Relaxed structures: MnAu5Ag2

In MnAu5Ag2, every Mn atom was replaced by V, Fe or Ni. Each began in the structure of MnAu5Ag2, and the atoms and the lattice relaxed within its symmetry.

MnAu5Ag2 (I4/mmm), spin-polarized, relaxed in LDA (doubtful):
{"group": "I4/mmm", "cell": {"a": 3.992, "c": 16.104}, "sites": [["Ag", "4e", 0, 0, 0.2513], ["Au", "2b", 0, 0, 0.5], ["Au", "8g", 0, 0.5, 0.1224], ["Mn", "2a", 0, 0, 0]]}

MnAu5Ag2 (I4/mmm), spin-polarized, relaxed in r2SCAN+rVV10 (doubtful):
{"group": "I4/mmm", "cell": {"a": 4.057, "c": 16.394}, "sites": [["Ag", "4e", 0, 0, 0.2514], ["Au", "2b", 0, 0, 0.5], ["Au", "8g", 0, 0.5, 0.1229], ["Mn", "2a", 0, 0, 0]]}

VAu5Ag2 (I4/mmm), spin-polarized, relaxed in LDA (doubtful):
{"group": "I4/mmm", "cell": {"a": 4.035, "c": 15.798}, "sites": [["Ag", "4e", 0, 0, 0.2517], ["Au", "2b", 0, 0, 0.5], ["Au", "8g", 0, 0.5, 0.1222], ["V", "2a", 0, 0, 0]]}

VAu5Ag2 (I4/mmm), spin-polarized, relaxed in r2SCAN+rVV10 (doubtful):
{"group": "I4/mmm", "cell": {"a": 4.098, "c": 16.061}, "sites": [["Ag", "4e", 0, 0, 0.2515], ["Au", "2b", 0, 0, 0.5], ["Au", "8g", 0, 0.5, 0.1224], ["V", "2a", 0, 0, 0]]}

FeAu5Ag2 (I4/mmm), spin-polarized, relaxed in LDA:
{"group": "I4/mmm", "cell": {"a": 3.987, "c": 15.953}, "sites": [["Ag", "4e", 0, 0, 0.251], ["Au", "2b", 0, 0, 0.5], ["Au", "8g", 0, 0.5, 0.1215], ["Fe", "2a", 0, 0, 0]]}

FeAu5Ag2 (I4/mmm), spin-polarized, relaxed in r2SCAN+rVV10:
{"group": "I4/mmm", "cell": {"a": 4.02, "c": 16.463}, "sites": [["Ag", "4e", 0, 0, 0.2512], ["Au", "2b", 0, 0, 0.5], ["Au", "8g", 0, 0.5, 0.1221], ["Fe", "2a", 0, 0, 0]]}

NiAu5Ag2 (I4/mmm), relaxed in LDA:
{"group": "I4/mmm", "cell": {"a": 3.956, "c": 15.961}, "sites": [["Ag", "4e", 0, 0, 0.2505], ["Au", "2b", 0, 0, 0.5], ["Au", "8g", 0, 0.5, 0.1207], ["Ni", "2a", 0, 0, 0]]}

NiAu5Ag2 (I4/mmm), relaxed in r2SCAN+rVV10:
{"group": "I4/mmm", "cell": {"a": 4.016, "c": 16.142}, "sites": [["Ag", "4e", 0, 0, 0.2504], ["Au", "2b", 0, 0, 0.5], ["Au", "8g", 0, 0.5, 0.1203], ["Ni", "2a", 0, 0, 0]]}
